Relaxed structures: SrRh2As2

A uniaxial stress strained SrRh2As2 along [001]. Positive strain is tensile. The atoms and the rest of the lattice relaxed, so that the only stress is the imposed one.

SrRh2As2 (I4/mmm), relaxed in MS2 (VASP):
{"group": "I4/mmm", "cell": {"a": 4.002, "c": 12.194}, "sites": [["As", "4e", 0, 0, 0.3647], ["Rh", "4d", 0, 0.5, 0.25], ["Sr", "2a", 0, 0, 0]]}

SrRh2As2 (I4/mmm), relaxed in rev-vdW-DF2 (CP2K):
{"group": "I4/mmm", "cell": {"a": 4.075, "c": 12.058}, "sites": [["As", "4e", 0, 0, 0.3666], ["Rh", "4d", 0, 0.5, 0.25], ["Sr", "2a", 0, 0, 0]]}

SrRh2As2 (I4/mmm), +1.2% uniaxial strain along [001], relaxed in r2SCAN (our DFT code):
{"group": "I4/mmm", "cell": {"a": 4.024, "c": 12.363}, "sites": [["As", "4e", 0, 0, 0.3628], ["Rh", "4d", 0, 0.5, 0.25], ["Sr", "2a", 0, 0, 0]]}

SrRh2As2 (I4/mmm), +1.2% uniaxial strain along [001], relaxed in PBEsol (our DFT code):
{"group": "I4/mmm", "cell": {"a": 4.006, "c": 12.065}, "sites": [["As", "4e", 0, 0, 0.3655], ["Rh", "4d", 0, 0.5, 0.25], ["Sr", "2a", 0, 0, 0]]}

SrRh2As2 (I4/mmm), +1.2% uniaxial strain along [001], relaxed in AM05 (VASP):
{"group": "I4/mmm", "cell": {"a": 4.001, "c": 12.118}, "sites": [["As", "4e", 0, 0, 0.3649], ["Rh", "4d", 0, 0.5, 0.25], ["Sr", "2a", 0, 0, 0]]}

SrRh2As2 (I4/mmm), +1.2% uniaxial strain along [001], relaxed in MS2 (VASP):
{"group": "I4/mmm", "cell": {"a": 3.992, "c": 12.34}, "sites": [["As", "4e", 0, 0, 0.3639], ["Rh", "4d", 0, 0.5, 0.25], ["Sr", "2a", 0, 0, 0]]}

SrRh2As2 (I4/mmm), +1.2% uniaxial strain along [001], relaxed in OFR2 (VASP):
{"group": "I4/mmm", "cell": {"a": 4.007, "c": 12.206}, "sites": [["As", "4e", 0, 0, 0.3648], ["Rh", "4d", 0, 0.5, 0.25], ["Sr", "2a", 0, 0, 0]]}

SrRh2As2 (I4/mmm), +1.2% uniaxial strain along [001], relaxed in HSE06 (our DFT code):
{"group": "I4/mmm", "cell": {"a": 3.999, "c": 12.373}, "sites": [["As", "4e", 0, 0, 0.3621], ["Rh", "4d", 0, 0.5, 0.25], ["Sr", "2a", 0, 0, 0]]}

SrRh2As2 (I4/mmm), +2.4% uniaxial strain along [001], relaxed in r2SCAN (our DFT code):
{"group": "I4/mmm", "cell": {"a": 4.012, "c": 12.51}, "sites": [["As", "4e", 0, 0, 0.3622], ["Rh", "4d", 0, 0.5, 0.25], ["Sr", "2a", 0, 0, 0]]}

SrRh2As2 (I4/mmm), +2.4% uniaxial strain along [001], relaxed in PBEsol (our DFT code):
{"group": "I4/mmm", "cell": {"a": 3.994, "c": 12.208}, "sites": [["As", "4e", 0, 0, 0.3649], ["Rh", "4d", 0, 0.5, 0.25], ["Sr", "2a", 0, 0, 0]]}

SrRh2As2 (I4/mmm), +2.4% uniaxial strain along [001], relaxed in AM05 (VASP):
{"group": "I4/mmm", "cell": {"a": 3.989, "c": 12.261}, "sites": [["As", "4e", 0, 0, 0.3644], ["Rh", "4d", 0, 0.5, 0.25], ["Sr", "2a", 0, 0, 0]]}

SrRh2As2 (I4/mmm), +2.4% uniaxial strain along [001], relaxed in MS2 (VASP):
{"group": "I4/mmm", "cell": {"a": 3.983, "c": 12.486}, "sites": [["As", "4e", 0, 0, 0.3631], ["Rh", "4d", 0, 0.5, 0.25], ["Sr", "2a", 0, 0, 0]]}

SrRh2As2 (I4/mmm), +2.4% uniaxial strain along [001], relaxed in OFR2 (VASP):
{"group": "I4/mmm", "cell": {"a": 3.995, "c": 12.351}, "sites": [["As", "4e", 0, 0, 0.3642], ["Rh", "4d", 0, 0.5, 0.25], ["Sr", "2a", 0, 0, 0]]}

SrRh2As2 (I4/mmm), +2.4% uniaxial strain along [001], relaxed in HSE06 (our DFT code):
{"group": "I4/mmm", "cell": {"a": 3.99, "c": 12.519}, "sites": [["As", "4e", 0, 0, 0.3613], ["Rh", "4d", 0, 0.5, 0.25], ["Sr", "2a", 0, 0, 0]]}

SrRh2As2 (I4/mmm), +3.6% uniaxial strain along [001], relaxed in r2SCAN (our DFT code):
{"group": "I4/mmm", "cell": {"a": 4.001, "c": 12.657}, "sites": [["As", "4e", 0, 0, 0.3616], ["Rh", "4d", 0, 0.5, 0.25], ["Sr", "2a", 0, 0, 0]]}

SrRh2As2 (I4/mmm), +3.6% uniaxial strain along [001], relaxed in PBEsol (our DFT code):
{"group": "I4/mmm", "cell": {"a": 3.982, "c": 12.351}, "sites": [["As", "4e", 0, 0, 0.3643], ["Rh", "4d", 0, 0.5, 0.25], ["Sr", "2a", 0, 0, 0]]}

SrRh2As2 (I4/mmm), +3.6% uniaxial strain along [001], relaxed in AM05 (VASP):
{"group": "I4/mmm", "cell": {"a": 3.978, "c": 12.405}, "sites": [["As", "4e", 0, 0, 0.3637], ["Rh", "4d", 0, 0.5, 0.25], ["Sr", "2a", 0, 0, 0]]}

SrRh2As2 (I4/mmm), +3.6% uniaxial strain along [001], relaxed in MS2 (VASP):
{"group": "I4/mmm", "cell": {"a": 3.973, "c": 12.633}, "sites": [["As", "4e", 0, 0, 0.3623], ["Rh", "4d", 0, 0.5, 0.25], ["Sr", "2a", 0, 0, 0]]}

SrRh2As2 (I4/mmm), +3.6% uniaxial strain along [001], relaxed in OFR2 (VASP):
{"group": "I4/mmm", "cell": {"a": 3.984, "c": 12.496}, "sites": [["As", "4e", 0, 0, 0.3636], ["Rh", "4d", 0, 0.5, 0.25], ["Sr", "2a", 0, 0, 0]]}

SrRh2As2 (I4/mmm), +3.6% uniaxial strain along [001], relaxed in HSE06 (our DFT code):
{"group": "I4/mmm", "cell": {"a": 3.981, "c": 12.666}, "sites": [["As", "4e", 0, 0, 0.3605], ["Rh", "4d", 0, 0.5, 0.25], ["Sr", "2a", 0, 0, 0]]}

SrRh2As2 (I4/mmm), +3.6% uniaxial strain along [001], relaxed in rev-vdW-DF2 (CP2K):
{"group": "I4/mmm", "cell": {"a": 4.034, "c": 12.492}, "sites": [["As", "4e", 0, 0, 0.365], ["Rh", "4d", 0, 0.5, 0.25], ["Sr", "2a", 0, 0, 0]]}

SrRh2As2 (I4/mmm), +3.6% uniaxial strain along [001], other dimensions held, relaxed in r2SCAN (our DFT code):
{"group": "I4/mmm", "cell": {"a": 4.038, "c": 12.657}, "sites": [["As", "4e", 0, 0, 0.3606], ["Rh", "4d", 0, 0.5, 0.25], ["Sr", "2a", 0, 0, 0]]}

SrRh2As2 (I4/mmm), +3.6% uniaxial strain along [001], other dimensions held, relaxed in PBEsol (our DFT code):
{"group": "I4/mmm", "cell": {"a": 4.021, "c": 12.351}, "sites": [["As", "4e", 0, 0, 0.3632], ["Rh", "4d", 0, 0.5, 0.25], ["Sr", "2a", 0, 0, 0]]}

SrRh2As2 (I4/mmm), +3.6% uniaxial strain along [001], other dimensions held, relaxed in AM05 (VASP):
{"group": "I4/mmm", "cell": {"a": 4.015, "c": 12.405}, "sites": [["As", "4e", 0, 0, 0.3627], ["Rh", "4d", 0, 0.5, 0.25], ["Sr", "2a", 0, 0, 0]]}

SrRh2As2 (I4/mmm), +3.6% uniaxial strain along [001], other dimensions held, relaxed in MS2 (VASP):
{"group": "I4/mmm", "cell": {"a": 4.002, "c": 12.633}, "sites": [["As", "4e", 0, 0, 0.3617], ["Rh", "4d", 0, 0.5, 0.25], ["Sr", "2a", 0, 0, 0]]}

SrRh2As2 (I4/mmm), +3.6% uniaxial strain along [001], other dimensions held, relaxed in OFR2 (VASP):
{"group": "I4/mmm", "cell": {"a": 4.02, "c": 12.496}, "sites": [["As", "4e", 0, 0, 0.3625], ["Rh", "4d", 0, 0.5, 0.25], ["Sr", "2a", 0, 0, 0]]}

SrRh2As2 (I4/mmm), +3.6% uniaxial strain along [001], other dimensions held, relaxed in HSE06 (our DFT code):
{"group": "I4/mmm", "cell": {"a": 4.009, "c": 12.666}, "sites": [["As", "4e", 0, 0, 0.3599], ["Rh", "4d", 0, 0.5, 0.25], ["Sr", "2a", 0, 0, 0]]}
